Relaxed structures: Sn5Ge9Si2

One point defect at a time was put into Sn5Ge9Si2: Sn-on-Ge antisite (site 7 of 9); Sn vacancy (site 5 of 5). The perfect cell has 48 atoms. Its lattice was held, and the atoms relaxed.

Sn5Ge9Si2 (Cm), relaxed in r2SCAN+D3(BJ):
{"group": "Cm", "cell": {"a": 7.226, "b": 4.174, "c": 27.564, "beta": 95.02}, "sites": [["Ge", "2a", 0.0913, 0.5, 0.774], ["Ge", "2a", 0.121, 0.5, 0.8632], ["Ge", "2a", 0.219, 0, 0.6571], ["Ge", "2a", 0.2488, 0, 0.7467], ["Ge", "2a", 0.2526, 0.5, 0.258], ["Ge", "2a", 0.3405, 0, 0.0215], ["Ge", "2a", 0.3765, 0.5, 0.6297], ["Ge", "2a", 0.4711, 0, 0.4134], ["Ge", "2a", 0.498, 0.5, 0.994], ["Si", "2a", 0.0003, 0.5, 0.5009], ["Si", "2a", 0.1291, 0, 0.3875], ["Sn", "2a", 0.0976, 0, 0.2929], ["Sn", "2a", 0.221, 0.5, 0.163], ["Sn", "2a", 0.3445, 0.5, 0.5333], ["Sn", "2a", 0.3724, 0, 0.1173], ["Sn", "2a", 0.4659, 0.5, 0.8976]]}

A neutral Sn-on-Ge antisite (site 7 of 9) in Sn5Ge9Si2 (Cm), 48-atom cell, relaxed in r2SCAN:
48
Lattice="6.2867 -3.6289 -0.0002 -6.2873 -3.63 0.0004 2.0969 -1.2089 -27.5709" pbc="T T T"
Ge 0.002 -2.419 -26.959
Ge 4.193 -2.418 -26.959
Ge 2.097 -6.048 -26.934
Sn 2.095 -6.048 -24.303
Sn 0 -2.42 -24.322
Sn 4.192 -2.418 -24.322
Sn -2.091 -3.631 -23.073
Sn 2.098 -3.623 -23.073
Sn 6.283 -3.632 -23.073
Ge -2.095 -3.629 -20.458
Ge 2.097 -3.627 -20.458
Ge 6.286 -3.63 -20.459
Sn -4.191 -4.838 -19.504
Sn 0.001 -4.839 -19.511
Sn 4.191 -4.839 -19.505
Si 0.001 -4.839 -16.913
Si 4.191 -4.839 -16.904
Si 2.096 -1.209 -16.904
Ge -2.092 -6.047 -16.199
Ge 2.092 -6.047 -16.198
Ge 0 -2.423 -16.199
Si -2.089 -6.045 -13.793
Si 2.088 -6.044 -13.793
Si 0 -2.427 -13.794
Sn -2.106 -3.623 -12.906
Sn 2.107 -3.622 -12.906
Sn 6.287 -3.641 -12.907
Ge -2.107 -3.623 -10.254
Ge 2.108 -3.622 -10.254
Ge 6.287 -3.642 -10.255
Ge 0 -4.839 -9.586
Ge 4.191 -4.839 -9.463
Ge 2.096 -1.209 -9.463
Sn 0 -4.839 -6.975
Ge 4.192 -4.839 -6.982
Ge 2.096 -1.21 -6.982
Ge 2.199 -6.108 -6.179
Ge 4.089 -2.479 -6.179
Ge 0.001 -2.301 -6.179
Ge 2.113 -6.059 -3.728
Ge 0 -2.399 -3.728
Ge 4.173 -2.429 -3.728
Sn -0.001 -7.246 -2.785
Sn -2.085 -3.635 -2.785
Sn 2.085 -3.635 -2.785
Ge 0 -7.25 -0.133
Ge -2.087 -3.634 -0.134
Ge 2.088 -3.634 -0.133

A neutral Sn-on-Ge antisite (site 7 of 9) in Sn5Ge9Si2 (Cm), 48-atom cell, relaxed in PBEsol (doubtful: it relaxed to a cell whose proportions differ from the given one's by over 8%):
48
Lattice="6.2654 -3.6168 -0.0002 -6.2659 -3.6176 0.0003 2.0895 -1.205 -27.5783" pbc="T T T"
Ge -2.087 -6.028 -26.983
Ge 2.09 -6.028 -26.955
Ge 0.002 -2.411 -26.983
Sn -2.086 -6.028 -24.348
Sn 2.088 -6.028 -24.326
Sn 0.001 -2.413 -24.348
Sn -2.082 -3.62 -23.06
Sn 2.092 -3.61 -23.06
Sn 6.262 -3.622 -23.06
Ge -2.088 -3.617 -20.449
Ge 2.09 -3.614 -20.449
Ge 6.264 -3.619 -20.449
Sn 0.001 -4.823 -19.491
Sn 4.176 -4.823 -19.484
Sn 2.089 -1.204 -19.484
Si 0.001 -4.823 -16.901
Si 4.177 -4.823 -16.891
Si 2.089 -1.205 -16.891
Ge -2.085 -6.027 -16.199
Ge 2.085 -6.026 -16.197
Ge 0 -2.415 -16.199
Si -2.082 -6.024 -13.794
Si 2.08 -6.023 -13.793
Si -0.001 -2.419 -13.794
Sn -2.1 -3.61 -12.907
Sn 2.099 -3.61 -12.907
Sn 6.265 -3.629 -12.907
Ge -2.101 -3.61 -10.259
Ge 2.1 -3.609 -10.259
Ge 6.265 -3.631 -10.259
Ge -0.001 -4.822 -9.594
Ge 4.176 -4.822 -9.473
Ge 2.088 -1.205 -9.473
Sn 0 -4.823 -6.984
Ge 4.177 -4.822 -6.995
Ge 2.089 -1.205 -6.995
Ge 2.192 -6.088 -6.192
Ge 4.074 -2.47 -6.193
Ge 0 -2.292 -6.193
Ge 2.106 -6.038 -3.74
Ge 0 -2.391 -3.741
Ge 4.16 -2.421 -3.741
Sn 0 -7.221 -2.788
Sn -2.077 -3.624 -2.789
Sn 2.078 -3.623 -2.788
Ge 0 -7.224 -0.143
Ge -2.079 -3.622 -0.144
Ge 2.08 -3.622 -0.143

A neutral Sn-on-Ge antisite (site 7 of 9) in Sn5Ge9Si2 (Cm), 48-atom cell, relaxed in r2SCAN+D3(BJ):
48
Lattice="6.2595 -3.6153 0.0002 -6.2583 -3.6132 -0.0004 2.0853 -1.2058 -27.4587" pbc="T T T"
Ge -0.001 -2.411 -26.853
Ge 4.172 -2.411 -26.853
Ge 2.086 -6.025 -26.828
Sn -2.086 -6.023 -24.229
Sn 2.085 -6.024 -24.208
Sn -0.001 -2.411 -24.228
Sn -2.083 -3.617 -22.979
Sn 2.087 -3.609 -22.978
Sn 6.254 -3.62 -22.978
Ge -2.086 -3.614 -20.376
Ge 2.088 -3.613 -20.376
Ge 6.258 -3.618 -20.376
Sn -4.173 -4.818 -19.425
Sn 0.001 -4.82 -19.431
Sn 4.172 -4.821 -19.424
Si -4.172 -4.818 -16.834
Si 0.001 -4.82 -16.843
Si 4.172 -4.82 -16.834
Ge -2.083 -6.022 -16.133
Ge 2.083 -6.022 -16.131
Ge 0 -2.414 -16.133
Si -2.079 -6.019 -13.736
Si 2.079 -6.02 -13.735
Si 0 -2.418 -13.736
Sn -2.098 -3.608 -12.851
Sn 2.097 -3.608 -12.851
Sn 6.258 -3.629 -12.851
Ge -2.098 -3.607 -10.211
Ge 2.099 -3.608 -10.211
Ge 6.259 -3.63 -10.211
Ge 0 -4.819 -9.547
Ge 4.173 -4.82 -9.424
Ge 2.086 -1.205 -9.424
Ge 4.173 -4.82 -6.954
Ge 2.087 -1.205 -6.954
Sn 0.001 -4.819 -6.947
Ge 2.19 -6.084 -6.155
Ge 4.07 -2.47 -6.155
Ge 0 -2.291 -6.155
Ge 2.105 -6.034 -3.714
Ge 0 -2.389 -3.714
Ge 4.155 -2.421 -3.714
Sn 0.001 -7.216 -2.773
Sn -2.075 -3.62 -2.774
Sn 2.075 -3.621 -2.773
Ge 0.001 -7.219 -0.134
Ge -2.077 -3.619 -0.135
Ge 2.079 -3.619 -0.134

A neutral Sn vacancy (site 5 of 5) in Sn5Ge9Si2 (Cm), 48-atom cell, relaxed in r2SCAN:
47
Lattice="6.2867 -3.6289 -0.0002 -6.2873 -3.63 0.0004 2.0969 -1.2089 -27.5709" pbc="T T T"
Ge 2.097 -6.101 -27.136
Ge 0.045 -2.396 -27.135
Ge 4.149 -2.396 -27.133
Sn 2.098 -6.061 -24.465
Sn 0.01 -2.416 -24.465
Sn 4.186 -2.417 -24.463
Sn -2.09 -3.629 -23.117
Sn 2.097 -3.635 -23.118
Sn 6.287 -3.628 -23.116
Ge -2.094 -3.63 -20.482
Ge 2.098 -3.631 -20.482
Ge 6.289 -3.63 -20.481
Sn 0.002 -4.839 -19.502
Sn 4.193 -4.84 -19.503
Sn 2.098 -1.211 -19.502
Si 0.001 -4.838 -16.881
Si 4.191 -4.839 -16.881
Si 2.098 -1.21 -16.881
Ge 4.195 -2.42 -16.15
Ge 2.095 -6.05 -16.15
Ge 0.001 -2.417 -16.15
Si 2.093 -6.05 -13.73
Si 0 -2.415 -13.73
Si 4.194 -2.42 -13.73
Sn 0 -7.258 -12.811
Sn -2.095 -3.629 -12.83
Sn 2.096 -3.628 -12.83
Ge -2.097 -3.627 -10.162
Ge 2.094 -3.627 -10.163
Ge -0.001 -7.257 -10.13
Ge -4.18 -4.845 -9.378
Ge -0.001 -4.822 -9.378
Ge 4.177 -4.844 -9.379
Ge -4.193 -4.837 -6.896
Ge -0.002 -4.836 -6.897
Ge 4.189 -4.836 -6.897
Ge -2.072 -6.061 -6.092
Ge 2.067 -6.061 -6.093
Ge -0.002 -2.385 -6.092
Ge 1.691 -6.277 -3.617
Ge 4.599 -2.655 -3.62
Ge -0.004 -1.951 -3.615
Sn -2.098 -3.632 -2.929
Sn 2.096 -3.625 -2.929
Ge 6.288 -3.633 -0.584
Ge -2.096 -3.632 -0.245
Ge 2.096 -3.631 -0.246

A neutral Sn vacancy (site 5 of 5) in Sn5Ge9Si2 (Cm), 48-atom cell, relaxed in PBEsol (doubtful: it relaxed to a cell whose proportions differ from the given one's by over 8%):
47
Lattice="6.2654 -3.6168 -0.0002 -6.2659 -3.6176 0.0003 2.0895 -1.205 -27.5783" pbc="T T T"
Ge 2.083 -6.097 -27.224
Ge 0.054 -2.378 -27.222
Ge 4.114 -2.378 -27.222
Sn 2.087 -6.053 -24.542
Sn 0.019 -2.399 -24.541
Sn 4.154 -2.4 -24.541
Sn -2.076 -3.609 -23.145
Sn 2.086 -3.634 -23.144
Sn 6.25 -3.608 -23.145
Ge -2.084 -3.617 -20.503
Ge 2.09 -3.621 -20.502
Ge 6.264 -3.616 -20.501
Sn 0.001 -4.823 -19.498
Sn 4.178 -4.824 -19.498
Sn 2.091 -1.207 -19.507
Si 0.001 -4.821 -16.874
Si 4.177 -4.823 -16.874
Si 2.091 -1.206 -16.88
Ge 2.087 -6.031 -16.146
Ge 0.002 -2.408 -16.146
Ge 4.181 -2.412 -16.146
Si -2.084 -6.03 -13.72
Si 2.086 -6.031 -13.719
Si 0.002 -2.406 -13.719
Sn 0.001 -7.233 -12.78
Sn -2.087 -3.617 -12.807
Sn 2.09 -3.617 -12.807
Ge 0.002 -7.233 -10.091
Ge -2.088 -3.616 -10.134
Ge 2.089 -3.616 -10.134
Ge -4.16 -4.831 -9.343
Ge 0.001 -4.803 -9.343
Ge 4.163 -4.83 -9.343
Ge -4.171 -4.825 -6.85
Ge 0.001 -4.816 -6.85
Ge 4.174 -4.824 -6.851
Ge -2.058 -6.044 -6.034
Ge 2.061 -6.044 -6.037
Ge 0.002 -2.375 -6.035
Ge 1.595 -6.311 -3.553
Ge 4.683 -2.702 -3.552
Ge -0.002 -1.835 -3.549
Sn -2.089 -3.619 -2.985
Sn 2.09 -3.613 -2.985
Ge 6.26 -3.62 -0.749
Ge -2.095 -3.618 -0.296
Ge 2.083 -3.618 -0.296

A neutral Sn vacancy (site 5 of 5) in Sn5Ge9Si2 (Cm), 48-atom cell, relaxed in r2SCAN+D3(BJ):
47
Lattice="6.2595 -3.6153 0.0002 -6.2583 -3.6132 -0.0004 2.0853 -1.2058 -27.4587" pbc="T T T"
Ge 2.088 -6.081 -27.038
Ge 0.048 -2.385 -27.038
Ge 4.128 -2.387 -27.035
Sn 2.088 -6.039 -24.38
Sn 0.012 -2.404 -24.379
Sn 4.164 -2.407 -24.377
Sn -2.08 -3.613 -23.032
Sn 2.086 -3.624 -23.031
Sn 6.255 -3.615 -23.028
Ge -2.084 -3.615 -20.407
Ge 2.088 -3.617 -20.407
Ge 6.26 -3.616 -20.403
Sn 0.002 -4.82 -19.427
Sn 4.173 -4.822 -19.427
Sn 2.088 -1.207 -19.428
Si 0.001 -4.818 -16.814
Si 4.172 -4.821 -16.814
Si 2.088 -1.206 -16.815
Ge 2.085 -6.026 -16.083
Ge 0.001 -2.407 -16.083
Ge 4.175 -2.412 -16.083
Si 2.083 -6.026 -13.67
Si 0 -2.406 -13.67
Si 4.175 -2.411 -13.671
Sn -2.087 -3.614 -12.772
Sn 2.086 -3.614 -12.772
Sn 6.258 -3.615 -12.75
Ge -2.088 -3.612 -10.115
Ge 2.085 -3.613 -10.115
Ge 6.257 -3.614 -10.079
Ge -0.002 -4.801 -9.332
Ge 4.157 -4.827 -9.331
Ge 2.098 -1.212 -9.332
Ge -4.173 -4.817 -6.859
Ge -0.002 -4.814 -6.859
Ge 4.168 -4.819 -6.858
Ge -2.061 -6.037 -6.057
Ge 2.056 -6.039 -6.056
Ge -0.002 -2.374 -6.056
Ge -1.664 -6.265 -3.59
Ge 1.663 -6.264 -3.586
Ge -0.002 -1.925 -3.585
Sn -2.089 -3.615 -2.923
Sn 2.088 -3.612 -2.923
Ge 6.264 -3.619 -0.612
Ge -2.084 -3.616 -0.251
Ge 2.089 -3.616 -0.251
